Relaxed structures: W3MoS5Se3

In W3MoS5Se3, every W atom was replaced by V or Nb. Each began in the structure of W3MoS5Se3, and the atoms and the lattice relaxed within its symmetry.

V3MoS5Se3 (P3m1), spin-polarized, relaxed in rVV10:
{"group": "P3m1", "cell": {"a": 3.27, "c": 24.885}, "sites": [["Mo", "1b", "1/3", "2/3", 0.1237], ["S", "1b", "1/3", "2/3", 0.3078], ["S", "1b", "1/3", "2/3", 0.9397], ["S", "1c", "2/3", "1/3", 0.0611], ["S", "1c", "2/3", "1/3", 0.1863], ["S", "1c", "2/3", "1/3", 0.6895], ["Se", "1b", "1/3", "2/3", 0.4327], ["Se", "1b", "1/3", "2/3", 0.8149], ["Se", "1c", "2/3", "1/3", 0.5647], ["V", "1b", "1/3", "2/3", 0.6322], ["V", "1c", "2/3", "1/3", 0.3652], ["V", "1c", "2/3", "1/3", 0.8823]]}

V3MoS5Se3 (P3m1), spin-polarized, relaxed in HSE06+D3(BJ):
{"group": "P3m1", "cell": {"a": 3.162, "c": 23.923}, "sites": [["Mo", "1b", "1/3", "2/3", 0.1241], ["S", "1b", "1/3", "2/3", 0.3077], ["S", "1b", "1/3", "2/3", 0.9408], ["S", "1c", "2/3", "1/3", 0.06], ["S", "1c", "2/3", "1/3", 0.1882], ["S", "1c", "2/3", "1/3", 0.6898], ["Se", "1b", "1/3", "2/3", 0.4355], ["Se", "1b", "1/3", "2/3", 0.813], ["Se", "1c", "2/3", "1/3", 0.5621], ["V", "1b", "1/3", "2/3", 0.6303], ["V", "1c", "2/3", "1/3", 0.3672], ["V", "1c", "2/3", "1/3", 0.8812]]}

Nb3MoS5Se3 (P3m1), relaxed in rVV10:
{"group": "P3m1", "cell": {"a": 3.381, "c": 25.245}, "sites": [["Mo", "1b", "1/3", "2/3", 0.124], ["Nb", "1b", "1/3", "2/3", 0.631], ["Nb", "1c", "2/3", "1/3", 0.3645], ["Nb", "1c", "2/3", "1/3", 0.8836], ["S", "1b", "1/3", "2/3", 0.3035], ["S", "1b", "1/3", "2/3", 0.9446], ["S", "1c", "2/3", "1/3", 0.0635], ["S", "1c", "2/3", "1/3", 0.1844], ["S", "1c", "2/3", "1/3", 0.6919], ["Se", "1b", "1/3", "2/3", 0.4345], ["Se", "1b", "1/3", "2/3", 0.8136], ["Se", "1c", "2/3", "1/3", 0.5609]]}

Nb3MoS5Se3 (P3m1), relaxed in HSE06+D3(BJ):
{"group": "P3m1", "cell": {"a": 3.272, "c": 24.165}, "sites": [["Mo", "1b", "1/3", "2/3", 0.124], ["Nb", "1b", "1/3", "2/3", 0.6304], ["Nb", "1c", "2/3", "1/3", 0.3661], ["Nb", "1c", "2/3", "1/3", 0.8822], ["S", "1b", "1/3", "2/3", 0.3028], ["S", "1b", "1/3", "2/3", 0.9455], ["S", "1c", "2/3", "1/3", 0.062], ["S", "1c", "2/3", "1/3", 0.1861], ["S", "1c", "2/3", "1/3", 0.6936], ["Se", "1b", "1/3", "2/3", 0.4375], ["Se", "1b", "1/3", "2/3", 0.8108], ["Se", "1c", "2/3", "1/3", 0.5589]]}

V3MoS5Se3 (P3m1), held on the lattice of W3MoS5Se3, spin-polarized, relaxed in r2SCAN+D3(BJ):
{"group": "P3m1", "cell": {"a": 3.216, "c": 25.287}, "sites": [["Mo", "1b", "1/3", "2/3", 0.1237], ["S", "1b", "1/3", "2/3", 0.3095], ["S", "1b", "1/3", "2/3", 0.9385], ["S", "1c", "2/3", "1/3", 0.0629], ["S", "1c", "2/3", "1/3", 0.1847], ["S", "1c", "2/3", "1/3", 0.6876], ["Se", "1b", "1/3", "2/3", 0.4312], ["Se", "1b", "1/3", "2/3", 0.8169], ["Se", "1c", "2/3", "1/3", 0.5659], ["V", "1b", "1/3", "2/3", 0.631], ["V", "1c", "2/3", "1/3", 0.3661], ["V", "1c", "2/3", "1/3", 0.882]]}

V3MoS5Se3 (P3m1), held on the lattice of W3MoS5Se3, spin-polarized, relaxed in rVV10:
{"group": "P3m1", "cell": {"a": 3.265, "c": 25.472}, "sites": [["Mo", "1b", "1/3", "2/3", 0.1234], ["S", "1b", "1/3", "2/3", 0.3085], ["S", "1b", "1/3", "2/3", 0.9388], ["S", "1c", "2/3", "1/3", 0.0621], ["S", "1c", "2/3", "1/3", 0.1848], ["S", "1c", "2/3", "1/3", 0.6888], ["Se", "1b", "1/3", "2/3", 0.431], ["Se", "1b", "1/3", "2/3", 0.8164], ["Se", "1c", "2/3", "1/3", 0.5664], ["V", "1b", "1/3", "2/3", 0.6326], ["V", "1c", "2/3", "1/3", 0.3648], ["V", "1c", "2/3", "1/3", 0.8825]]}

V3MoS5Se3 (P3m1), held on the lattice of W3MoS5Se3, spin-polarized, relaxed in HSE06+D3(BJ):
{"group": "P3m1", "cell": {"a": 3.161, "c": 24.299}, "sites": [["Mo", "1b", "1/3", "2/3", 0.1241], ["S", "1b", "1/3", "2/3", 0.3086], ["S", "1b", "1/3", "2/3", 0.94], ["S", "1c", "2/3", "1/3", 0.0608], ["S", "1c", "2/3", "1/3", 0.1873], ["S", "1c", "2/3", "1/3", 0.6889], ["Se", "1b", "1/3", "2/3", 0.4347], ["Se", "1b", "1/3", "2/3", 0.8139], ["Se", "1c", "2/3", "1/3", 0.5629], ["V", "1b", "1/3", "2/3", 0.6301], ["V", "1c", "2/3", "1/3", 0.3674], ["V", "1c", "2/3", "1/3", 0.8813]]}
